Relaxed structures: YNiZn3

Films of YNiZn3 were cut with (001), (010) or (100) faces. Each has the bulk's composition, and bare surfaces. Indices refer to the conventional cell of the ordered crystal (P21/m). The in-plane lattice was held at the bulk's, and all atoms relaxed.

YNiZn3 (P21/m), relaxed in r2SCAN:
{"group": "P2_1/m", "cell": {"a": 6.276, "b": 4.072, "c": 6.707, "beta": 102.86}, "sites": [["Ni", "2e", 0.4707, 0.75, 0.7437], ["Y", "2e", 0.2038, 0.75, 0.1891], ["Zn", "2e", 0.0844, 0.75, 0.649], ["Zn", "2e", 0.3308, 0.25, 0.5297], ["Zn", "2e", 0.3338, 0.25, 0.9031]]}

YNiZn3 (P21/m), relaxed in r2SCAN+rVV10:
{"group": "P2_1/m", "cell": {"a": 6.246, "b": 4.057, "c": 6.672, "beta": 102.82}, "sites": [["Ni", "2e", 0.4705, 0.75, 0.7443], ["Y", "2e", 0.203, 0.75, 0.1884], ["Zn", "2e", 0.0837, 0.75, 0.6484], ["Zn", "2e", 0.3312, 0.25, 0.5294], ["Zn", "2e", 0.3324, 0.25, 0.9025]]}

The (001) surface of YNiZn3 (P21/m), 13.0 Å film, relaxed in r2SCAN:
20
Lattice="6.2759 0 0 0 4.0717 0 0 0 24.7296" pbc="T T F"
Zn 4.295 3.054 6.705
Y 1.205 3.054 7.069
Ni 3.086 1.018 7.479
Zn 5.37 1.018 8.172
Zn 3.456 3.054 9.032
Zn 1.43 1.018 9.261
Zn 5.823 3.054 10.04
Ni 1.797 3.054 10.748
Y 3.757 1.018 11.223
Zn 0.7 1.018 11.666
Zn 2.531 3.054 13.063
Y 5.751 3.054 13.506
Ni 1.434 1.018 13.982
Zn 3.684 1.018 14.689
Zn 1.802 3.054 15.468
Zn 6.052 1.018 15.698
Zn 4.138 3.054 16.558
Ni 0.146 3.054 17.251
Y 2.027 1.018 17.66
Zn 5.212 1.018 18.024

The (001) surface of YNiZn3 (P21/m), 13.0 Å film, relaxed in PBEsol:
20
Lattice="6.2372 0 0 0 4.0227 0 0 0 24.7296" pbc="T T F"
Zn 4.263 3.017 6.692
Y 1.187 3.017 7.097
Ni 3.055 1.006 7.475
Zn 5.331 1.006 8.209
Zn 3.445 3.017 9.035
Zn 1.425 1.006 9.274
Zn 5.781 3.017 10.068
Ni 1.798 3.017 10.757
Y 3.733 1.006 11.23
Zn 0.675 1.006 11.668
Zn 2.537 3.017 13.062
Y 5.716 3.017 13.499
Ni 1.413 1.006 13.972
Zn 3.669 1.006 14.662
Zn 1.787 3.017 15.456
Zn 6.004 1.006 15.695
Zn 4.118 3.017 16.521
Ni 0.157 3.017 17.255
Y 2.025 1.006 17.632
Zn 5.186 1.006 18.037

The (001) surface of YNiZn3 (P21/m), 13.0 Å film, relaxed in r2SCAN+rVV10:
20
Lattice="6.2457 0 0 0 4.0572 0 0 0 24.7296" pbc="T T F"
Zn 4.26 3.043 6.711
Y 1.178 3.043 7.085
Ni 3.063 1.014 7.488
Zn 5.33 1.014 8.211
Zn 3.439 3.043 9.04
Zn 1.421 1.014 9.273
Zn 5.794 3.043 10.054
Ni 1.791 3.043 10.757
Y 3.742 1.014 11.229
Zn 0.689 1.014 11.667
Zn 2.527 3.043 13.063
Y 5.72 3.043 13.5
Ni 1.425 1.014 13.972
Zn 3.668 1.014 14.675
Zn 1.795 3.043 15.457
Zn 6.023 1.014 15.69
Zn 4.132 3.043 16.518
Ni 0.153 3.043 17.242
Y 2.038 1.014 17.644
Zn 5.202 1.014 18.019

The (010) surface of YNiZn3 (P21/m), 8.0 Å film, relaxed in r2SCAN:
20
Lattice="6.7071 0.0094 0 -1.4062 6.1163 0 0 0 19.034" pbc="T T F"
Zn -0.457 3.895 6.405
Ni 4.057 2.939 6.55
Zn 2.065 4.272 6.546
Y 1.135 1.182 6.588
Zn 4.242 0.538 6.688
Zn 5.552 1.904 8.352
Ni 0.843 3.262 8.441
Y 4.476 4.78 8.54
Zn 3.024 2.105 8.638
Zn 1.014 5.64 8.685
Zn 4.287 0.486 10.349
Zn 2.277 4.021 10.396
Y 0.825 1.346 10.494
Ni 4.458 2.864 10.593
Zn -0.252 4.221 10.682
Zn 1.059 5.587 12.346
Y 4.166 4.944 12.446
Zn 3.235 1.853 12.488
Ni 1.244 3.187 12.484
Zn 5.758 2.231 12.629

The (010) surface of YNiZn3 (P21/m), 8.0 Å film, relaxed in r2SCAN+rVV10:
20
Lattice="6.6717 0.0118 0 -1.3966 6.0876 0 0 0 19.034" pbc="T T F"
Zn -0.458 3.874 6.403
Y 1.129 1.17 6.581
Ni 4.027 2.925 6.552
Zn 2.045 4.259 6.551
Zn 4.234 0.533 6.683
Zn 5.523 1.892 8.353
Ni 0.835 3.251 8.445
Y 4.457 4.759 8.542
Zn 3.006 2.095 8.638
Zn 1.015 5.619 8.687
Zn 4.26 0.481 10.347
Zn 2.269 4.004 10.396
Y 0.818 1.34 10.492
Ni 4.441 2.848 10.589
Zn -0.247 4.207 10.681
Zn 1.041 5.567 12.351
Zn 3.23 1.84 12.483
Ni 1.248 3.175 12.482
Y 4.146 4.929 12.453
Zn 5.733 2.225 12.631

The (100) surface of YNiZn3 (P21/m), 12.1 Å film, relaxed in r2SCAN:
20
Lattice="4.0717 0 0 0 6.7071 0 0 0 24.1504" pbc="T T F"
Zn 3.054 4.604 6.592
Y 3.054 1.112 7.273
Zn 1.018 3.203 7.998
Zn 1.018 5.689 8.075
Ni 3.054 4.344 8.872
Ni 1.018 1.101 9.105
Zn 3.054 6.467 10.03
Zn 3.054 2.243 10.117
Y 1.018 4.358 10.87
Zn 1.018 1.056 11.498
Zn 3.054 2.821 12.652
Y 3.054 6.227 13.28
Zn 1.018 1.634 14.034
Zn 1.018 4.118 14.12
Ni 3.054 2.776 15.046
Ni 1.018 6.241 15.279
Zn 3.054 4.896 16.075
Zn 3.054 0.674 16.153
Y 1.018 2.765 16.877
Zn 1.018 5.981 17.558

The (100) surface of YNiZn3 (P21/m), 12.1 Å film, relaxed in PBEsol:
20
Lattice="4.0227 0 0 0 6.6865 0 0 0 24.1504" pbc="T T F"
Zn 3.017 4.571 6.604
Y 3.017 1.097 7.297
Zn 1.006 3.186 8.012
Zn 1.006 5.668 8.077
Ni 3.017 4.348 8.9
Ni 1.006 1.092 9.123
Zn 3.017 2.254 10.115
Zn 3.017 6.46 10.06
Y 1.006 4.36 10.872
Zn 1.006 1.056 11.518
Zn 3.017 2.81 12.633
Y 3.017 6.193 13.279
Zn 1.006 1.612 14.035
Zn 1.006 4.092 14.09
Ni 3.017 2.773 15.028
Ni 1.006 6.204 15.25
Zn 3.017 0.679 16.138
Zn 3.017 4.884 16.073
Y 1.006 2.769 16.854
Zn 1.006 5.981 17.546

The (100) surface of YNiZn3 (P21/m), 12.1 Å film, relaxed in r2SCAN+rVV10:
20
Lattice="4.0572 0 0 0 6.6717 0 0 0 24.1504" pbc="T T F"
Zn 3.043 4.56 6.606
Y 3.043 1.104 7.277
Zn 1.014 3.186 8.006
Zn 1.014 5.659 8.083
Ni 3.043 4.325 8.885
Ni 1.014 1.096 9.118
Zn 3.043 6.437 10.041
Zn 3.043 2.235 10.123
Y 1.014 4.337 10.876
Zn 1.014 1.055 11.505
Zn 3.043 2.802 12.645
Y 3.043 6.191 13.274
Zn 1.014 1.622 14.028
Zn 1.014 4.092 14.109
Ni 3.043 2.761 15.032
Ni 1.014 6.204 15.265
Zn 3.043 0.671 16.144
Zn 3.043 4.87 16.067
Y 1.014 2.753 16.873
Zn 1.014 5.969 17.545
